Relaxed structures: In5As4Sb

Shear strain was applied to In5As4Sb between [100] and [001]. The strain is the decrease of the right angle between them, in hundredths of a radian. Indices refer to the conventional cell of the ordered crystal (I-4m2). On the cubic axes of the simpler crystal in which As and Sb aren't told apart, [001] is of the type <100> and [100] is of the type <110>. Only the atoms relaxed in the strained cells.

In5As4Sb (I-4m2), +0.75% shear strain between [100] and [001], relaxed in PBEsol (Quantum ESPRESSO):
{"group": "Cm", "cell": {"a": 31.028, "b": 4.374, "c": 4.374, "beta": 97.67}, "sites": [["As", "2a", 0.1043, 0.5, 0.6055], ["As", "2a", 0.2014, 0, 0.2024], ["As", "2a", 0.2985, 0.5, 0.7992], ["As", "2a", 0.3957, 0, 0.3953], ["In", "2a", 0.0556, 0, 0.5559], ["In", "2a", 0.1529, 0.5, 0.1524], ["In", "2a", 0.25, 0, 0.7492], ["In", "2a", 0.3471, 0.5, 0.3459], ["In", "2a", 0.4444, 0, 0.9421], ["Sb", "2a", 0, 0, 0.0022]]}

In5As4Sb (I-4m2), +1.5% shear strain between [100] and [001], relaxed in PBEsol (Quantum ESPRESSO):
{"group": "Cm", "cell": {"a": 30.996, "b": 4.374, "c": 4.374, "beta": 97.25}, "sites": [["As", "2a", 0.1043, 0.5, 0.6067], ["As", "2a", 0.2014, 0, 0.2033], ["As", "2a", 0.2985, 0.5, 0.7998], ["As", "2a", 0.3957, 0, 0.395], ["In", "2a", 0.0556, 0, 0.5561], ["In", "2a", 0.1529, 0.5, 0.1518], ["In", "2a", 0.25, 0, 0.7483], ["In", "2a", 0.3471, 0.5, 0.3448], ["In", "2a", 0.4444, 0, 0.9398], ["Sb", "2a", 0.5, 0.5, 0.0043]]}

In5As4Sb (I-4m2), +2.25% shear strain between [100] and [001], relaxed in PBEsol (Quantum ESPRESSO):
{"group": "Cm", "cell": {"a": 30.964, "b": 4.374, "c": 4.374, "beta": 96.83}, "sites": [["As", "2a", 0.1043, 0.5, 0.6079], ["As", "2a", 0.2014, 0, 0.2042], ["As", "2a", 0.2985, 0.5, 0.8004], ["As", "2a", 0.3957, 0, 0.3947], ["In", "2a", 0.0557, 0, 0.5562], ["In", "2a", 0.1529, 0.5, 0.1513], ["In", "2a", 0.25, 0, 0.7475], ["In", "2a", 0.3471, 0.5, 0.3437], ["In", "2a", 0.4444, 0, 0.9377], ["Sb", "2a", 0.5, 0.5, 0.0063]]}
